Relaxed structures: Ge3Si2C

In Ge3Si2C, one Si atom in 8 (next to 4 Ge) was replaced by Mg, Ga or Sb. All runs used one cell of 24 atoms, in which the atoms and the lattice relaxed.

Mg substituting for Si (next to 4 Ge) in Ge3Si2C (P3m1), 1 in 8, relaxed in PBEsol (GPAW):
24
Lattice="0 -6.1764 3.5659 0.0421 6.3165 3.8087 -9.1476 -0.031 -0.0536" pbc="T T T"
Ge -7.111 0.039 0.084
Ge -4.688 0.052 0.125
Ge -7.111 -3.034 1.859
Ge -4.688 -3.006 1.89
Ge -6.965 3.184 1.948
Si -7.964 1.055 2.008
C -0.7 1.15 2.044
Ge -4.527 3.27 2.098
Ge -1.519 -0.757 2.254
Ge -4.191 -0.499 2.702
C -0.745 4.165 3.647
Ge -1.291 -4.02 3.734
Si -7.964 -1.876 3.701
Ge -6.66 0.106 3.749
Si -8.043 4.223 3.748
Si -3.716 -3.998 3.773
C -0.7 -1.893 3.801
Ge -1.325 2.114 3.794
Si -3.806 1.8 3.932
Mg -2.845 4.432 4.11
Si -3.806 -0.582 5.307
Ge -1.325 -0.859 5.511
Si -7.901 1.116 5.498
C -0.634 1.159 5.574

Ga substituting for Si (next to 4 Ge) in Ge3Si2C (P3m1), 1 in 8, relaxed in PBEsol (GPAW):
{"group": "P3m1", "cell": {"a": 7.399, "c": 9.25}, "sites": [["C", "1b", "1/3", "2/3", 0.0758], ["C", "3d", 0.3364, 0.1682, 0.0713], ["Ga", "1a", 0, 0, 0.3951], ["Ge", "1a", 0, 0, 0.1361], ["Ge", "1c", "2/3", "1/3", 0.4975], ["Ge", "1c", "2/3", "1/3", 0.7604], ["Ge", "3d", 0.1667, 0.3333, 0.5058], ["Ge", "3d", 0.1675, 0.335, 0.7673], ["Ge", "3d", 0.5005, 0.001, 0.14], ["Si", "1b", "1/3", "2/3", 0.8723], ["Si", "3d", 0.0034, 0.5017, 0.4025], ["Si", "3d", 0.3362, 0.1681, 0.8673]]}

Sb substituting for Si (next to 4 Ge) in Ge3Si2C (P3m1), 1 in 8, relaxed in PBEsol (GPAW):
{"group": "P3m1", "cell": {"a": 7.516, "c": 9.212}, "sites": [["C", "1b", "1/3", "2/3", 0.0775], ["C", "3d", 0.3399, 0.17, 0.0724], ["Ge", "1a", 0, 0, 0.1129], ["Ge", "1c", "2/3", "1/3", 0.5004], ["Ge", "1c", "2/3", "1/3", 0.765], ["Ge", "3d", 0.1672, 0.3344, 0.7746], ["Ge", "3d", 0.1785, 0.357, 0.5095], ["Ge", "3d", 0.5007, 0.0014, 0.1358], ["Sb", "1a", 0, 0, 0.3981], ["Si", "1b", "1/3", "2/3", 0.8724], ["Si", "3d", 0.3372, 0.1686, 0.8663], ["Si", "3d", 0.5016, 0.0033, 0.3994]]}
